Relaxed structures: Nb3B2

In Nb3B2, a fraction x of the B atoms was replaced by C. Every composition used one cell of 10 atoms with 4 of these sites, and the atoms and the lattice relaxed.

Nb6B3C (Amm2), relaxed in PBEsol:
{"group": "Amm2", "cell": {"a": 3.265, "b": 8.634, "c": 8.651}, "sites": [["B", "2a", 0, 0, 0.8966], ["B", "4d", 0, 0.1063, 0.4998], ["C", "2a", 0, 0, 0.1028], ["Nb", "2b", 0.5, 0, 0.3193], ["Nb", "2b", 0.5, 0, 0.6783], ["Nb", "4d", 0, 0.2487, 0.25], ["Nb", "4e", 0.5, 0.1768, 0.0017]]}

Nb3BC (Pmc21), relaxed in PBEsol:
{"group": "Pmc2_1", "cell": {"a": 3.256, "b": 6.061, "c": 6.067}, "sites": [["B", "2a", 0, 0.1459, 0.1045], ["C", "2a", 0, 0.3547, 0.8964], ["Nb", "2a", 0, 0.2531, 0.4996], ["Nb", "2b", 0.5, 0.0762, 0.8211], ["Nb", "2b", 0.5, 0.4317, 0.1783]]}

Nb6BC3 (Amm2), relaxed in PBEsol:
{"group": "Amm2", "cell": {"a": 3.209, "b": 8.753, "c": 8.487}, "sites": [["B", "2a", 0, 0, 0.619], ["C", "2a", 0, 0, 0.3822], ["C", "4d", 0, 0.1404, 0.9997], ["Nb", "2b", 0.5, 0, 0.1676], ["Nb", "2b", 0.5, 0, 0.8397], ["Nb", "4d", 0, 0.2482, 0.249], ["Nb", "4e", 0.5, 0.1685, 0.497]]}
